Relaxed structures: ScGaN2

In ScGaN2, a fraction x of the Ga atoms was replaced by Al. Every composition used one cell of 12 atoms with 3 of these sites, and the atoms and the lattice relaxed.

Sc3AlGa2N6 (C2/m), relaxed in PBE (VASP):
{"group": "C2/m", "cell": {"a": 5.396, "b": 9.341, "c": 5.286, "beta": 109.93}, "sites": [["Al", "2c", 0, 0, 0.5], ["Ga", "4h", 0, 0.3337, 0.5], ["N", "4i", 0.2464, 0, 0.2635], ["N", "8j", 0.2418, 0.1628, 0.7378], ["Sc", "2b", 0, 0.5, 0], ["Sc", "4g", 0, 0.167, 0]]}

Sc3Al2GaN6 (C2/m), relaxed in PBE (VASP):
{"group": "C2/m", "cell": {"a": 5.346, "b": 9.258, "c": 5.267, "beta": 109.8}, "sites": [["Al", "4h", 0, 0.3329, 0.5], ["Ga", "2c", 0, 0, 0.5], ["N", "4i", 0.2368, 0.5, 0.7343], ["N", "8j", 0.2484, 0.1706, 0.7333], ["Sc", "2b", 0, 0.5, 0], ["Sc", "4g", 0, 0.1662, 0]]}

ScAlN2 (R-3m), relaxed in PBE (VASP):
{"group": "R-3m", "cell": {"a": 3.057, "c": 14.824}, "sites": [["Al", "3b", 0, 0, 0.5], ["N", "6c", 0, 0, 0.2434], ["Sc", "3a", 0, 0, 0]]}
